Relaxed structures: CoRuP2

A uniaxial stress strained CoRuP2 along [010]. Positive strain is tensile. Indices refer to the conventional cell of the ordered crystal (P21/m). The atoms and the rest of the lattice relaxed, so that the only stress is the imposed one.

CoRuP2 (P21/m), relaxed in PBEsol (GPAW):
{"group": "P2_1/m", "cell": {"a": 5.17, "b": 3.313, "c": 5.776, "beta": 90.11}, "sites": [["Co", "2e", 0.0002, 0.75, 0.2024], ["P", "2e", 0.1813, 0.25, 0.4156], ["P", "2e", 0.2979, 0.75, 0.9244], ["Ru", "2e", 0.4968, 0.25, 0.7032]]}

CoRuP2 (P21/m), -0.5% uniaxial strain along [010], relaxed in r2SCAN (VASP):
{"group": "P2_1/m", "cell": {"a": 5.197, "b": 3.315, "c": 5.808, "beta": 90.03}, "sites": [["Co", "2e", 0.0051, 0.25, 0.7948], ["P", "2e", 0.1822, 0.75, 0.5831], ["P", "2e", 0.2978, 0.25, 0.0744], ["Ru", "2e", 0.492, 0.75, 0.2949]]}

CoRuP2 (P21/m), -0.5% uniaxial strain along [010], relaxed in PBEsol (GPAW):
{"group": "P2_1/m", "cell": {"a": 5.176, "b": 3.297, "c": 5.787, "beta": 90.16}, "sites": [["Co", "2e", 0.0002, 0.75, 0.2022], ["P", "2e", 0.1812, 0.25, 0.4163], ["P", "2e", 0.2976, 0.75, 0.9251], ["Ru", "2e", 0.4968, 0.25, 0.7033]]}

CoRuP2 (P21/m), +0.5% uniaxial strain along [010], relaxed in r2SCAN (VASP):
{"group": "P2_1/m", "cell": {"a": 5.189, "b": 3.348, "c": 5.786, "beta": 90.14}, "sites": [["Co", "2e", 0.0051, 0.25, 0.7942], ["P", "2e", 0.1823, 0.75, 0.5841], ["P", "2e", 0.2984, 0.25, 0.0756], ["Ru", "2e", 0.4921, 0.75, 0.295]]}

CoRuP2 (P21/m), +0.5% uniaxial strain along [010], relaxed in PBEsol (GPAW):
{"group": "P2_1/m", "cell": {"a": 5.165, "b": 3.33, "c": 5.763, "beta": 90.07}, "sites": [["Co", "2e", 0.0002, 0.75, 0.2026], ["P", "2e", 0.1814, 0.25, 0.415], ["P", "2e", 0.2982, 0.75, 0.9237], ["Ru", "2e", 0.4969, 0.25, 0.703]]}

CoRuP2 (P21/m), +1% uniaxial strain along [010], relaxed in r2SCAN (VASP):
{"group": "P2_1/m", "cell": {"a": 5.185, "b": 3.365, "c": 5.775, "beta": 90.18}, "sites": [["Co", "2e", 0.0051, 0.25, 0.7939], ["P", "2e", 0.1824, 0.75, 0.5846], ["P", "2e", 0.2987, 0.25, 0.0761], ["Ru", "2e", 0.4921, 0.75, 0.2951]]}

CoRuP2 (P21/m), +1% uniaxial strain along [010], relaxed in PBEsol (GPAW):
{"group": "P2_1/m", "cell": {"a": 5.16, "b": 3.346, "c": 5.751, "beta": 90.03}, "sites": [["Co", "2e", 0.0001, 0.75, 0.2028], ["P", "2e", 0.1814, 0.25, 0.4143], ["P", "2e", 0.2985, 0.75, 0.923], ["Ru", "2e", 0.497, 0.25, 0.7029]]}

CoRuP2 (P21/m), +1% uniaxial strain along [010], other dimensions held, relaxed in r2SCAN (VASP):
{"group": "P2_1/m", "cell": {"a": 5.193, "b": 3.365, "c": 5.797, "beta": 90.08}, "sites": [["Co", "2e", 0.0058, 0.25, 0.7937], ["P", "2e", 0.183, 0.75, 0.5846], ["P", "2e", 0.2984, 0.25, 0.076], ["Ru", "2e", 0.4915, 0.75, 0.2948]]}

CoRuP2 (P21/m), +1% uniaxial strain along [010], other dimensions held, relaxed in PBEsol (GPAW):
{"group": "P2_1/m", "cell": {"a": 5.17, "b": 3.346, "c": 5.775, "beta": 90.11}, "sites": [["Co", "2e", 0.0008, 0.75, 0.2031], ["P", "2e", 0.182, 0.25, 0.4145], ["P", "2e", 0.2982, 0.75, 0.9233], ["Ru", "2e", 0.4963, 0.25, 0.7032]]}
